Relaxed structures: CoNiFe6

Shear strain was applied to CoNiFe6 between [010] and [100]. The strain is the decrease of the right angle between them, in hundredths of a radian. Indices refer to the conventional cell of the ordered crystal (Cmmm). Only the atoms relaxed in the strained cells.

CoNiFe6 (Cmmm), spin-polarized, relaxed in r2SCAN:
{"group": "Cmmm", "cell": {"a": 2.887, "b": 3.993, "c": 15.929}, "sites": [["Co", "2a", 0, 0, 0], ["Fe", "4k", 0, 0, 0.251], ["Fe", "4l", 0, 0.5, 0.1238], ["Fe", "4l", 0, 0.5, 0.3773], ["Ni", "2d", 0, 0, 0.5]]}

CoNiFe6 (Cmmm), spin-polarized, relaxed in HSE06:
{"group": "Cmmm", "cell": {"a": 2.947, "b": 4.07, "c": 16.008}, "sites": [["Co", "2a", 0, 0, 0], ["Fe", "4k", 0, 0, 0.2525], ["Fe", "4l", 0, 0.5, 0.1253], ["Fe", "4l", 0, 0.5, 0.378], ["Ni", "2d", 0, 0, 0.5]]}

CoNiFe6 (Cmmm), +2.25% shear strain between [010] and [100], spin-polarized, relaxed in r2SCAN:
{"group": "P2/m", "cell": {"a": 2.438, "b": 15.934, "c": 2.491, "beta": 108.26}, "sites": [["Co", "1a", 0, 0, 0], ["Fe", "2i", 0, 0.251, 0], ["Fe", "2l", 0.5, 0.1238, 0.5], ["Fe", "2l", 0.5, 0.3773, 0.5], ["Ni", "1b", 0, 0.5, 0]]}

CoNiFe6 (Cmmm), +2.25% shear strain between [010] and [100], spin-polarized, relaxed in PBEsol:
{"group": "P2/m", "cell": {"a": 2.392, "b": 15.811, "c": 2.444, "beta": 109.06}, "sites": [["Co", "1a", 0, 0, 0], ["Fe", "2i", 0, 0.2505, 0], ["Fe", "2l", 0.5, 0.1246, 0.5], ["Fe", "2l", 0.5, 0.3761, 0.5], ["Ni", "1b", 0, 0.5, 0]]}

CoNiFe6 (Cmmm), +2.25% shear strain between [010] and [100], spin-polarized, relaxed in HSE06:
{"group": "P2/m", "cell": {"a": 2.485, "b": 16.006, "c": 2.539, "beta": 108.2}, "sites": [["Co", "1a", 0, 0, 0], ["Fe", "2i", 0, 0.2524, 0], ["Fe", "2l", 0.5, 0.1252, 0.5], ["Fe", "2l", 0.5, 0.3781, 0.5], ["Ni", "1b", 0, 0.5, 0]]}

CoNiFe6 (Cmmm), +4.5% shear strain between [010] and [100], spin-polarized, relaxed in r2SCAN:
{"group": "P2/m", "cell": {"a": 2.412, "b": 15.934, "c": 2.517, "beta": 108.27}, "sites": [["Co", "1a", 0, 0, 0], ["Fe", "2i", 0, 0.2509, 0], ["Fe", "2l", 0.5, 0.1239, 0.5], ["Fe", "2l", 0.5, 0.3772, 0.5], ["Ni", "1b", 0, 0.5, 0]]}

CoNiFe6 (Cmmm), +4.5% shear strain between [010] and [100], spin-polarized, relaxed in PBEsol:
{"group": "P2/m", "cell": {"a": 2.367, "b": 15.811, "c": 2.47, "beta": 109.07}, "sites": [["Co", "1a", 0, 0, 0], ["Fe", "2i", 0, 0.2505, 0], ["Fe", "2l", 0.5, 0.1246, 0.5], ["Fe", "2l", 0.5, 0.3761, 0.5], ["Ni", "1b", 0, 0.5, 0]]}

CoNiFe6 (Cmmm), +4.5% shear strain between [010] and [100], spin-polarized, relaxed in HSE06:
{"group": "P2/m", "cell": {"a": 2.458, "b": 16.006, "c": 2.566, "beta": 108.21}, "sites": [["Co", "1a", 0, 0, 0], ["Fe", "2i", 0, 0.2524, 0], ["Fe", "2l", 0.5, 0.1246, 0.5], ["Fe", "2l", 0.5, 0.3787, 0.5], ["Ni", "1b", 0, 0.5, 0]]}

CoNiFe6 (Cmmm), +6.75% shear strain between [010] and [100], spin-polarized, relaxed in r2SCAN:
{"group": "P2/m", "cell": {"a": 2.386, "b": 15.934, "c": 2.544, "beta": 108.29}, "sites": [["Co", "1a", 0, 0, 0], ["Fe", "2i", 0, 0.2509, 0], ["Fe", "2l", 0.5, 0.1239, 0.5], ["Fe", "2l", 0.5, 0.3771, 0.5], ["Ni", "1b", 0, 0.5, 0]]}

CoNiFe6 (Cmmm), +6.75% shear strain between [010] and [100], spin-polarized, relaxed in PBEsol:
{"group": "P2/m", "cell": {"a": 2.341, "b": 15.811, "c": 2.495, "beta": 109.09}, "sites": [["Co", "1a", 0, 0, 0], ["Fe", "2i", 0, 0.2505, 0], ["Fe", "2l", 0.5, 0.1246, 0.5], ["Fe", "2l", 0.5, 0.376, 0.5], ["Ni", "1b", 0, 0.5, 0]]}

CoNiFe6 (Cmmm), +6.75% shear strain between [010] and [100], spin-polarized, relaxed in HSE06:
{"group": "P2/m", "cell": {"a": 2.432, "b": 16.006, "c": 2.593, "beta": 108.24}, "sites": [["Co", "1a", 0, 0, 0], ["Fe", "2i", 0, 0.2521, 0], ["Fe", "2l", 0.5, 0.1243, 0.5], ["Fe", "2l", 0.5, 0.3786, 0.5], ["Ni", "1b", 0, 0.5, 0]]}
